Relaxed structures: BaPdNiO4

In BaPdNiO4, one Ba atom in 4 was replaced by Sr or La. All runs used one cell of 28 atoms, in which the atoms and the lattice relaxed.

BaPdNiO4 (Imma), spin-polarized, relaxed in r2SCAN (our DFT code):
{"group": "Imma", "cell": {"a": 6.241, "b": 6.257, "c": 9.856}, "sites": [["Ba", "4e", 0, 0.25, 0.3837], ["Ni", "4a", 0, 0, 0], ["O", "8h", 0, 0.0459, 0.7782], ["O", "8i", 0.214, 0.25, 0.9563], ["Pd", "4d", 0.25, 0.25, 0.75]]}

BaPdNiO4 (Imma), spin-polarized, relaxed in PBEsol (our DFT code):
{"group": "Imma", "cell": {"a": 6.255, "b": 6.312, "c": 9.553}, "sites": [["Ba", "4e", 0, 0.25, 0.6323], ["Ni", "4c", 0.25, 0.25, 0.25], ["O", "8h", 0, 0.0438, 0.2124], ["O", "8i", 0.2027, 0.25, 0.0305], ["Pd", "4a", 0, 0, 0]]}

BaPdNiO4 (Imma), spin-polarized, relaxed in GAM (VASP) (doubtful: it relaxed to a cell whose proportions differ from the given one's by over 8%):
{"group": "Imma", "cell": {"a": 6.547, "b": 6.57, "c": 9.556}, "sites": [["Ba", "4e", 0, 0.25, 0.3798], ["Ni", "4a", 0, 0, 0], ["O", "8h", 0, 0.0515, 0.776], ["O", "8i", 0.2063, 0.25, 0.9674], ["Pd", "4d", 0.25, 0.25, 0.75]]}

BaPdNiO4 (Imma), spin-polarized, relaxed in r2SCAN+rVV10 (our DFT code):
{"group": "Imma", "cell": {"a": 6.109, "b": 6.149, "c": 10.049}, "sites": [["Ba", "4e", 0, 0.25, 0.6345], ["Ni", "4c", 0.25, 0.25, 0.25], ["O", "8h", 0, 0.0306, 0.2024], ["O", "8i", 0.2104, 0.25, 0.0324], ["Pd", "4a", 0, 0, 0]]}

BaPdNiO4 (Imma), spin-polarized, relaxed in HSEsol (our DFT code):
{"group": "Imma", "cell": {"a": 6.174, "b": 6.284, "c": 9.619}, "sites": [["Ba", "4e", 0, 0.25, 0.3828], ["Ni", "4a", 0, 0, 0], ["O", "8h", 0, 0.0515, 0.7731], ["O", "8i", 0.2134, 0.25, 0.9565], ["Pd", "4d", 0.25, 0.25, 0.75]]}

BaPdNiO4 (Imma), spin-polarized, relaxed in HSE06 (our DFT code):
{"group": "Imma", "cell": {"a": 6.242, "b": 6.379, "c": 9.67}, "sites": [["Ba", "4e", 0, 0.25, 0.3829], ["Ni", "4a", 0, 0, 0], ["O", "8h", 0, 0.053, 0.7708], ["O", "8i", 0.2129, 0.25, 0.9571], ["Pd", "4d", 0.25, 0.25, 0.75]]}

BaPdNiO4 (Imma), spin-polarized, relaxed in WC (SIESTA):
{"group": "Imma", "cell": {"a": 6.132, "b": 6.252, "c": 9.872}, "sites": [["Ba", "4e", 0, 0.25, 0.6329], ["Ni", "4c", 0.25, 0.25, 0.25], ["O", "8h", 0, 0.0394, 0.2081], ["O", "8i", 0.2097, 0.25, 0.0358], ["Pd", "4a", 0, 0, 0]]}

Sr substituting for Ba in BaPdNiO4 (Imma), 1 in 4, spin-polarized, relaxed in r2SCAN (our DFT code):
28
Lattice="-6.2191 0 0 0 -6.2245 0 0 0 9.7984" pbc="T T T"
Pd 0 -6.221 0.029
Pd 0 -3.116 0.029
O -4.947 -1.556 0.282
O -1.272 -1.556 0.282
Sr -3.11 -4.668 1.323
O 0 -2.875 2.037
O 0 -0.237 2.037
Ni -4.656 -1.556 2.435
Ni -1.563 -1.556 2.435
O -3.11 -2.931 2.823
O -3.11 -0.181 2.823
Ba 0 -4.668 3.577
O -4.385 -1.556 4.579
O -1.834 -1.556 4.579
Pd -3.11 -6.219 4.871
Pd -3.11 -3.118 4.871
O -4.384 -4.668 5.174
O -1.835 -4.668 5.174
Ba 0 -1.556 6.211
O -3.11 -6.01 6.905
O -3.11 -3.326 6.905
Ni -4.661 -4.668 7.353
Ni -1.558 -4.668 7.353
O 0 -5.99 7.796
O 0 -3.347 7.796
Ba -3.11 -1.556 8.49
O -4.913 -4.668 9.604
O -1.306 -4.668 9.604

Sr substituting for Ba in BaPdNiO4 (Imma), 1 in 4, spin-polarized, relaxed in PBEsol (our DFT code):
28
Lattice="-6.1894 0 0 0 -6.2626 0 0 0 9.5872" pbc="T T T"
Pd 0 -6.258 0.026
Pd 0 -3.136 0.026
O -4.924 -1.566 0.306
O -1.265 -1.566 0.306
Sr -3.095 -4.697 1.275
O 0 -2.855 2.039
O 0 -0.276 2.039
Ni -4.636 -1.566 2.381
Ni -1.554 -1.566 2.381
O -3.095 -2.91 2.716
O -3.095 -0.221 2.716
Ba 0 -4.697 3.513
O -4.364 -1.566 4.448
O -1.825 -1.566 4.448
Pd -3.095 -6.257 4.768
Pd -3.095 -3.137 4.768
O -4.365 -4.697 5.095
O -1.824 -4.697 5.095
Ba 0 -1.566 6.063
O -3.095 -6.006 6.804
O -3.095 -3.388 6.804
Ni -4.637 -4.697 7.199
Ni -1.553 -4.697 7.199
O 0 -5.993 7.587
O 0 -3.401 7.587
Ba -3.095 -1.566 8.317
O -4.89 -4.697 9.363
O -1.299 -4.697 9.363

Sr substituting for Ba in BaPdNiO4 (Imma), 1 in 4, spin-polarized, relaxed in GAM (VASP):
28
Lattice="-6.4971 0 0 0 -6.5044 0 0 0 9.5845" pbc="T T T"
Pd 0 -6.5 0.028
Pd 0 -3.257 0.028
O -5.199 -1.626 0.256
O -1.298 -1.626 0.256
Sr -3.249 -4.878 1.261
O 0 -2.958 2.083
O 0 -0.294 2.083
Ni -4.869 -1.626 2.38
Ni -1.629 -1.626 2.38
O -3.249 -3.019 2.671
O -3.249 -0.233 2.671
Ba 0 -4.878 3.522
O -4.554 -1.626 4.494
O -1.944 -1.626 4.494
Pd -3.249 -6.498 4.767
Pd -3.249 -3.258 4.767
O -4.554 -4.878 5.044
O -1.943 -4.878 5.044
Ba 0 -1.626 6.046
O -3.249 -6.233 6.848
O -3.249 -3.523 6.848
Ni -4.868 -4.878 7.193
Ni -1.629 -4.878 7.193
O 0 -6.219 7.539
O 0 -3.538 7.539
Ba -3.249 -1.626 8.334
O -5.162 -4.878 9.415
O -1.335 -4.878 9.415

Sr substituting for Ba in BaPdNiO4 (Imma), 1 in 4, spin-polarized, relaxed in r2SCAN+rVV10 (our DFT code):
28
Lattice="-6.0783 0 0 0 -6.1372 0 0 0 9.9839" pbc="T T T"
Pd 0 -6.134 0.028
Pd 0 -3.072 0.028
O -4.798 -1.534 0.326
O -1.28 -1.534 0.326
Sr -3.039 -4.603 1.358
O 0 -2.868 2.037
O 0 -0.201 2.037
Ni -4.55 -1.534 2.481
Ni -1.528 -1.534 2.481
O -3.039 -2.92 2.914
O -3.039 -0.149 2.914
Ba 0 -4.603 3.64
O -4.322 -1.534 4.627
O -1.756 -1.534 4.627
Pd -3.039 -6.132 4.964
Pd -3.039 -3.074 4.964
O -4.321 -4.603 5.313
O -1.758 -4.603 5.313
Ba 0 -1.534 6.337
O -3.039 -5.959 6.998
O -3.039 -3.246 6.998
Ni -4.555 -4.603 7.493
Ni -1.523 -4.603 7.493
O 0 -5.936 7.979
O 0 -3.27 7.979
Ba -3.039 -1.534 8.642
O -4.764 -4.603 9.745
O -1.314 -4.603 9.745

Sr substituting for Ba in BaPdNiO4 (Imma), 1 in 4, spin-polarized, relaxed in HSEsol (our DFT code):
28
Lattice="-6.239 0 0 0 -6.1543 0 0 0 9.5819" pbc="T T T"
Pd 0 -6.151 0.028
Pd 0 -3.08 0.028
O -4.997 -1.539 0.227
O -1.242 -1.539 0.227
Sr -3.119 -4.616 1.288
O 0 -2.84 1.992
O 0 -0.237 1.992
Ni -4.671 -1.539 2.383
Ni -1.568 -1.539 2.383
O -3.119 -2.895 2.763
O -3.119 -0.182 2.763
Ba 0 -4.616 3.507
O -4.366 -1.539 4.527
O -1.873 -1.539 4.527
Pd -3.119 -6.149 4.764
Pd -3.119 -3.082 4.764
O -4.364 -4.616 5.012
O -1.875 -4.616 5.012
Ba 0 -1.539 6.068
O -3.119 -5.94 6.751
O -3.119 -3.292 6.751
Ni -4.677 -4.616 7.189
Ni -1.562 -4.616 7.189
O 0 -5.919 7.622
O 0 -3.312 7.622
Ba -3.119 -1.539 8.309
O -4.963 -4.616 9.437
O -1.276 -4.616 9.437

Sr substituting for Ba in BaPdNiO4 (Imma), 1 in 4, spin-polarized, relaxed in HSE06 (our DFT code):
28
Lattice="-6.3287 0 0 0 -6.2256 0 0 0 9.6297" pbc="T T T"
Pd 0 -6.223 0.03
Pd 0 -3.116 0.03
O -5.077 -1.556 0.208
O -1.251 -1.556 0.208
Sr -3.164 -4.669 1.299
O 0 -2.869 2.009
O 0 -0.244 2.009
Ni -4.738 -1.556 2.395
Ni -1.59 -1.556 2.395
O -3.164 -2.924 2.77
O -3.164 -0.189 2.77
Ba 0 -4.669 3.52
O -4.42 -1.556 4.569
O -1.909 -1.556 4.569
Pd -3.164 -6.221 4.787
Pd -3.164 -3.118 4.787
O -4.417 -4.669 5.015
O -1.911 -4.669 5.015
Ba 0 -1.556 6.101
O -3.164 -6.005 6.791
O -3.164 -3.334 6.791
Ni -4.745 -4.669 7.223
Ni -1.584 -4.669 7.223
O 0 -5.984 7.654
O 0 -3.354 7.654
Ba -3.164 -1.556 8.349
O -5.044 -4.669 9.508
O -1.285 -4.669 9.508

Sr substituting for Ba in BaPdNiO4 (Imma), 1 in 4, spin-polarized, relaxed in WC (SIESTA):
28
Lattice="-6.097 0 0 0 -6.2325 0 0 0 9.8242" pbc="T T T"
Pd 0 -6.227 0.027
Pd 0 -3.122 0.027
O -4.817 -1.558 0.355
O -1.28 -1.558 0.355
Sr -3.048 -4.674 1.316
O 0 -2.857 2.059
O 0 -0.259 2.059
Ni -4.564 -1.558 2.439
Ni -1.533 -1.558 2.439
O -3.048 -2.912 2.811
O -3.048 -0.205 2.811
Ba 0 -4.674 3.593
O -4.332 -1.558 4.518
O -1.765 -1.558 4.518
Pd -3.048 -6.226 4.885
Pd -3.048 -3.123 4.885
O -4.334 -4.674 5.263
O -1.763 -4.674 5.263
Ba 0 -1.558 6.219
O -3.048 -5.996 6.941
O -3.048 -3.353 6.941
Ni -4.566 -4.674 7.379
Ni -1.531 -4.674 7.379
O 0 -5.982 7.806
O 0 -3.367 7.806
Ba -3.048 -1.558 8.517
O -4.782 -4.674 9.553
O -1.315 -4.674 9.553

La substituting for Ba in BaPdNiO4 (Imma), 1 in 4, spin-polarized, relaxed in r2SCAN (our DFT code):
28
Lattice="-7.0339 0 0 0 -6.8648 0 0 0 7.6688" pbc="T T T"
Pd 0 -3.433 0.031
Pd 0 0 0.031
O -5.757 -5.149 0.128
O -1.277 -5.149 0.128
La -3.517 -5.149 0.846
O -3.517 -3.075 1.805
O -3.517 -0.358 1.805
Ni -5.351 -1.716 1.913
Ni -1.682 -1.716 1.913
O 0 -2.958 1.983
O 0 -0.474 1.983
Ba 0 -5.149 3.007
O -4.701 -5.149 3.749
O -2.333 -5.149 3.749
Pd -3.517 -6.855 3.807
Pd -3.517 -3.443 3.807
O -4.711 -1.716 3.818
O -2.323 -1.716 3.818
Ba 0 -1.716 4.723
O 0 -6.389 5.75
O 0 -3.908 5.75
O -3.517 -6.4 5.779
Ni -5.287 -5.149 5.76
Ni -1.747 -5.149 5.76
O -3.517 -3.897 5.779
Ba -3.517 -1.716 6.812
O -5.844 -1.716 7.629
O -1.19 -1.716 7.629

La substituting for Ba in BaPdNiO4 (Imma), 1 in 4, spin-polarized, relaxed in r2SCAN+rVV10 (our DFT code):
28
Lattice="-7.0205 0 0 0 -6.8655 0 0 0 7.5753" pbc="T T T"
Pd 0 -3.433 0.029
Pd 0 0 0.029
O -5.753 -5.149 0.137
O -1.267 -5.149 0.137
La -3.51 -5.149 0.827
O -3.51 -3.061 1.77
O -3.51 -0.371 1.77
Ni -5.337 -1.716 1.889
Ni -1.684 -1.716 1.889
O 0 -2.951 1.973
O 0 -0.482 1.973
Ba 0 -5.149 2.976
O -4.687 -5.149 3.689
O -2.334 -5.149 3.689
Pd -3.51 -6.857 3.763
Pd -3.51 -3.441 3.763
O -4.697 -1.716 3.788
O -2.323 -1.716 3.788
Ba 0 -1.716 4.663
O -3.51 -6.391 5.731
O 0 -6.38 5.661
Ni -5.277 -5.149 5.692
Ni -1.744 -5.149 5.692
O -3.51 -3.908 5.731
O 0 -3.918 5.661
Ba -3.51 -1.716 6.733
O -5.837 -1.716 7.517
O -1.183 -1.716 7.517
